Relaxed structures: V2PdAuS4

In V2PdAuS4, every Au atom was replaced by Cu, As, Ag or Hg. Each began in the structure of V2PdAuS4, and the atoms and the lattice relaxed within its symmetry.

V2PdAuS4 (P312), relaxed in PBEsol (VASP):
{"group": "P312", "cell": {"a": 5.364, "c": 15.039}, "sites": [["Au", "1c", "1/3", "2/3", 0], ["Au", "1d", "1/3", "2/3", 0.5], ["Au", "1f", "2/3", "1/3", 0.5], ["Pd", "1a", 0, 0, 0], ["Pd", "1b", 0, 0, 0.5], ["Pd", "1e", "2/3", "1/3", 0], ["S", "2g", 0, 0, 0.1513], ["S", "2g", 0, 0, 0.3479], ["S", "2h", "1/3", "2/3", 0.1541], ["S", "2h", "1/3", "2/3", 0.3452], ["S", "2i", "2/3", "1/3", 0.1515], ["S", "2i", "2/3", "1/3", 0.3453], ["V", "6l", 0.3317, 0.0012, 0.2494]]}

V2PdCuS4 (P312), relaxed in PBEsol (VASP):
{"group": "P312", "cell": {"a": 5.343, "c": 14.752}, "sites": [["Cu", "1c", "1/3", "2/3", 0], ["Cu", "1d", "1/3", "2/3", 0.5], ["Cu", "1f", "2/3", "1/3", 0.5], ["Pd", "1a", 0, 0, 0], ["Pd", "1b", 0, 0, 0.5], ["Pd", "1e", "2/3", "1/3", 0], ["S", "2g", 0, 0, 0.1527], ["S", "2g", 0, 0, 0.3487], ["S", "2h", "1/3", "2/3", 0.1499], ["S", "2h", "1/3", "2/3", 0.352], ["S", "2i", "2/3", "1/3", 0.1524], ["S", "2i", "2/3", "1/3", 0.3516], ["V", "6l", 0.0021, 0.3373, 0.2511]]}

V2PdAsS4 (P312), unstable to distortion according to a learned potential, relaxed in PBEsol (VASP):
{"group": "P312", "cell": {"a": 5.312, "c": 15.483}, "sites": [["As", "1c", "1/3", "2/3", 0], ["As", "1d", "1/3", "2/3", 0.5], ["As", "1f", "2/3", "1/3", 0.5], ["Pd", "1a", 0, 0, 0], ["Pd", "1b", 0, 0, 0.5], ["Pd", "1e", "2/3", "1/3", 0], ["S", "2g", 0, 0, 0.1493], ["S", "2g", 0, 0, 0.3459], ["S", "2h", "1/3", "2/3", 0.1578], ["S", "2h", "1/3", "2/3", 0.3391], ["S", "2i", "2/3", "1/3", 0.1497], ["S", "2i", "2/3", "1/3", 0.3394], ["V", "6l", 0.3293, 0.0042, 0.2468]]}

V2PdAgS4 (P312), relaxed in PBEsol (VASP):
{"group": "P312", "cell": {"a": 5.362, "c": 15.174}, "sites": [["Ag", "1d", "1/3", "2/3", 0.5], ["Ag", "1e", "2/3", "1/3", 0], ["Ag", "1f", "2/3", "1/3", 0.5], ["Pd", "1a", 0, 0, 0], ["Pd", "1b", 0, 0, 0.5], ["Pd", "1c", "1/3", "2/3", 0], ["S", "2g", 0, 0, 0.1505], ["S", "2g", 0, 0, 0.348], ["S", "2h", "1/3", "2/3", 0.1506], ["S", "2h", "1/3", "2/3", 0.3435], ["S", "2i", "2/3", "1/3", 0.1547], ["S", "2i", "2/3", "1/3", 0.3436], ["V", "6l", 0.0015, 0.3311, 0.7516]]}

V2PdHgS4 (P312), relaxed in PBEsol (VASP):
{"group": "P312", "cell": {"a": 5.399, "c": 15.468}, "sites": [["Hg", "1c", "1/3", "2/3", 0], ["Hg", "1d", "1/3", "2/3", 0.5], ["Hg", "1f", "2/3", "1/3", 0.5], ["Pd", "1a", 0, 0, 0], ["Pd", "1b", 0, 0, 0.5], ["Pd", "1e", "2/3", "1/3", 0], ["S", "2g", 0, 0, 0.1485], ["S", "2g", 0, 0, 0.347], ["S", "2h", "1/3", "2/3", 0.1586], ["S", "2h", "1/3", "2/3", 0.3345], ["S", "2i", "2/3", "1/3", 0.1489], ["S", "2i", "2/3", "1/3", 0.3354], ["V", "6l", 0.3273, 0.0064, 0.246]]}
